Relaxed structures: Ga2Al2Te3S3

In Ga2Al2Te3S3, every S atom was replaced by O or Se. Each began in the structure of Ga2Al2Te3S3, and the atoms and the lattice relaxed within its symmetry.

Ga2Al2Te3S3 (Cm), relaxed in rVV10 (our DFT code):
{"group": "Cm", "cell": {"a": 20.307, "b": 3.951, "c": 6.282, "beta": 91.46}, "sites": [["Al", "2a", 0.167, 0.5, 0.5637], ["Al", "2a", 0.3239, 0, 0.0176], ["Ga", "2a", 0.1264, 0, 0.0212], ["Ga", "2a", 0.3866, 0.5, 0.5082], ["S", "2a", 0.1182, 0, 0.3838], ["S", "2a", 0.2215, 0, 0.8025], ["S", "2a", 0.3778, 0.5, 0.8716], ["Te", "2a", 0.0608, 0.5, 0.8366], ["Te", "2a", 0.2717, 0.5, 0.295], ["Te", "2a", 0.4462, 0, 0.3211]]}

Ga2Al2Te3S3 (Cm), relaxed in vdW-DF3-opt2 (Quantum ESPRESSO):
{"group": "Cm", "cell": {"a": 20.024, "b": 3.899, "c": 6.214, "beta": 92.04}, "sites": [["Al", "2a", 0.1738, 0.5, 0.977], ["Al", "2a", 0.333, 0, 0.4317], ["Ga", "2a", 0.1149, 0, 0.4932], ["Ga", "2a", 0.3726, 0.5, 0.9788], ["S", "2a", 0.1207, 0, 0.1289], ["S", "2a", 0.2779, 0.5, 0.1996], ["S", "2a", 0.3829, 0.5, 0.6161], ["Te", "2a", 0.0544, 0.5, 0.6803], ["Te", "2a", 0.23, 0, 0.7098], ["Te", "2a", 0.4398, 0, 0.1635]]}

Ga2Al2Te3S3 (Cm), relaxed in optB86b-vdW (VASP):
{"group": "Cm", "cell": {"a": 20.1, "b": 3.894, "c": 6.214, "beta": 92.06}, "sites": [["Al", "2a", 0.1673, 0.5, 0.568], ["Al", "2a", 0.3259, 0, 0.023], ["Ga", "2a", 0.1277, 0, 0.0207], ["Ga", "2a", 0.3848, 0.5, 0.5069], ["S", "2a", 0.1177, 0, 0.3833], ["S", "2a", 0.2221, 0, 0.8006], ["S", "2a", 0.3787, 0.5, 0.8708], ["Te", "2a", 0.0606, 0.5, 0.8365], ["Te", "2a", 0.2701, 0.5, 0.291], ["Te", "2a", 0.4451, 0, 0.3203]]}

Ga2Al2Te3S3 (Cm), relaxed in r2SCAN+rVV10 (our DFT code):
{"group": "Cm", "cell": {"a": 20.308, "b": 3.876, "c": 6.187, "beta": 91.74}, "sites": [["Al", "2a", 0.1682, 0.5, 0.5663], ["Al", "2a", 0.3241, 0, 0.0218], ["Ga", "2a", 0.1284, 0, 0.0196], ["Ga", "2a", 0.3843, 0.5, 0.5066], ["S", "2a", 0.1203, 0, 0.3813], ["S", "2a", 0.2217, 0, 0.8024], ["S", "2a", 0.3755, 0.5, 0.8683], ["Te", "2a", 0.0633, 0.5, 0.8381], ["Te", "2a", 0.2712, 0.5, 0.2944], ["Te", "2a", 0.4431, 0, 0.3224]]}

Ga2Al2Te3S3 (Cm), relaxed in vdW-DF-C09 (SIESTA):
{"group": "Cm", "cell": {"a": 19.854, "b": 3.899, "c": 6.235, "beta": 92.26}, "sites": [["Al", "2a", 0.1666, 0.5, 0.5701], ["Al", "2a", 0.3278, 0, 0.0254], ["Ga", "2a", 0.127, 0, 0.0217], ["Ga", "2a", 0.3849, 0.5, 0.5062], ["S", "2a", 0.1147, 0, 0.385], ["S", "2a", 0.2227, 0, 0.7976], ["S", "2a", 0.3818, 0.5, 0.8718], ["Te", "2a", 0.0585, 0.5, 0.8366], ["Te", "2a", 0.2689, 0.5, 0.2869], ["Te", "2a", 0.4469, 0, 0.3199]]}

Ga2Al2Te3Se3 (Cm), relaxed in vdW-DF3-opt2 (Quantum ESPRESSO):
{"group": "Cm", "cell": {"a": 20.322, "b": 3.991, "c": 6.415, "beta": 91.21}, "sites": [["Al", "2a", 0.1667, 0.5, 0.567], ["Al", "2a", 0.3299, 0, 0.0406], ["Ga", "2a", 0.124, 0, 0.0116], ["Ga", "2a", 0.383, 0.5, 0.5016], ["Se", "2a", 0.1104, 0, 0.3825], ["Se", "2a", 0.2247, 0, 0.7965], ["Se", "2a", 0.388, 0.5, 0.8753], ["Te", "2a", 0.06, 0.5, 0.8338], ["Te", "2a", 0.2701, 0.5, 0.29], ["Te", "2a", 0.4432, 0, 0.3224]]}

Ga2Al2Te3Se3 (Cm), relaxed in optB86b-vdW (VASP):
{"group": "Cm", "cell": {"a": 20.386, "b": 3.987, "c": 6.418, "beta": 91.26}, "sites": [["Al", "2a", 0.167, 0.5, 0.5668], ["Al", "2a", 0.3298, 0, 0.0406], ["Ga", "2a", 0.1244, 0, 0.0112], ["Ga", "2a", 0.3825, 0.5, 0.5015], ["Se", "2a", 0.1108, 0, 0.3821], ["Se", "2a", 0.2248, 0, 0.7964], ["Se", "2a", 0.3876, 0.5, 0.8753], ["Te", "2a", 0.0605, 0.5, 0.834], ["Te", "2a", 0.2699, 0.5, 0.2901], ["Te", "2a", 0.4427, 0, 0.3233]]}

Ga2Al2Te3Se3 (Cm), relaxed in r2SCAN+rVV10 (our DFT code):
{"group": "Cm", "cell": {"a": 20.53, "b": 3.965, "c": 6.386, "beta": 91.12}, "sites": [["Al", "2a", 0.1716, 0.5, 0.9605], ["Al", "2a", 0.3322, 0, 0.4347], ["Ga", "2a", 0.118, 0, 0.4984], ["Ga", "2a", 0.3748, 0.5, 0.9895], ["Se", "2a", 0.1152, 0, 0.1272], ["Se", "2a", 0.2757, 0.5, 0.2016], ["Se", "2a", 0.3867, 0.5, 0.6204], ["Te", "2a", 0.0594, 0.5, 0.6751], ["Te", "2a", 0.2292, 0, 0.7068], ["Te", "2a", 0.4372, 0, 0.1646]]}

Ga2Al2Te3Se3 (Cm), relaxed in vdW-DF-C09 (SIESTA):
{"group": "Cm", "cell": {"a": 20.253, "b": 3.993, "c": 6.438, "beta": 91.26}, "sites": [["Al", "2a", 0.1665, 0.5, 0.5682], ["Al", "2a", 0.3306, 0, 0.042], ["Ga", "2a", 0.1243, 0, 0.0116], ["Ga", "2a", 0.3824, 0.5, 0.5007], ["Se", "2a", 0.1092, 0, 0.383], ["Se", "2a", 0.2257, 0, 0.7941], ["Se", "2a", 0.389, 0.5, 0.8751], ["Te", "2a", 0.0593, 0.5, 0.8353], ["Te", "2a", 0.269, 0.5, 0.2875], ["Te", "2a", 0.4439, 0, 0.3238]]}

Ga2Al2Te3Se3 (Cm), held on the lattice of Ga2Al2Te3S3, relaxed in rVV10 (our DFT code):
{"group": "Cm", "cell": {"a": 20.304, "b": 3.951, "c": 6.282, "beta": 91.48}, "sites": [["Al", "2a", 0.1657, 0.5, 0.5669], ["Al", "2a", 0.3309, 0, 0.0413], ["Ga", "2a", 0.122, 0, 0.0083], ["Ga", "2a", 0.385, 0.5, 0.5005], ["Se", "2a", 0.108, 0, 0.3839], ["Se", "2a", 0.2245, 0, 0.7958], ["Se", "2a", 0.3905, 0.5, 0.8798], ["Te", "2a", 0.056, 0.5, 0.8304], ["Te", "2a", 0.2703, 0.5, 0.2915], ["Te", "2a", 0.4471, 0, 0.3229]]}

Ga2Al2Te3Se3 (Cm), held on the lattice of Ga2Al2Te3S3, relaxed in r2SCAN+rVV10 (our DFT code):
{"group": "Cm", "cell": {"a": 20.313, "b": 3.876, "c": 6.187, "beta": 91.72}, "sites": [["Al", "2a", 0.1666, 0.5, 0.5674], ["Al", "2a", 0.33, 0, 0.0432], ["Ga", "2a", 0.1239, 0, 0.006], ["Ga", "2a", 0.3834, 0.5, 0.5003], ["Se", "2a", 0.1105, 0, 0.3797], ["Se", "2a", 0.2243, 0, 0.797], ["Se", "2a", 0.3876, 0.5, 0.8775], ["Te", "2a", 0.0585, 0.5, 0.8311], ["Te", "2a", 0.2704, 0.5, 0.2933], ["Te", "2a", 0.4447, 0, 0.3258]]}
